Relaxed structures: Sn

Films of Sn with (111) faces were cut to different thicknesses. Each has the bulk's composition, and bare surfaces. The in-plane lattice was held at the bulk's, and all atoms relaxed.

The (111) surface of Sn (Fm-3m), 5.6 Å film, relaxed in PBE (Quantum ESPRESSO):
2
Lattice="3.408 0 0 -1.704 2.9514 0 0 0 15.7879" pbc="T T F"
Sn 1.704 0.984 6.607
Sn 0 1.968 9.181

The (111) surface of Sn (Fm-3m), 8.4 Å film, relaxed in PBE (Quantum ESPRESSO):
3
Lattice="3.408 0 0 -1.704 2.9514 0 0 0 18.5757" pbc="T T F"
Sn 1.704 0.984 6.753
Sn 0 1.968 9.288
Sn 0 0 11.823

The (111) surface of Sn (Fm-3m), 11.2 Å film, relaxed in PBE (Quantum ESPRESSO):
4
Lattice="3.408 0 0 -1.704 2.9514 0 0 0 21.3636" pbc="T T F"
Sn 1.704 0.984 6.538
Sn 0 1.968 9.227
Sn 0 0 12.137
Sn 1.704 0.984 14.826

The (111) surface of Sn (Fm-3m), 13.9 Å film, relaxed in PBE (Quantum ESPRESSO):
5
Lattice="3.408 0 0 -1.704 2.9514 0 0 0 24.1514" pbc="T T F"
Sn 1.704 0.984 6.692
Sn 0 1.968 9.267
Sn 0 0 12.076
Sn 1.704 0.984 14.885
Sn 0 1.968 17.46
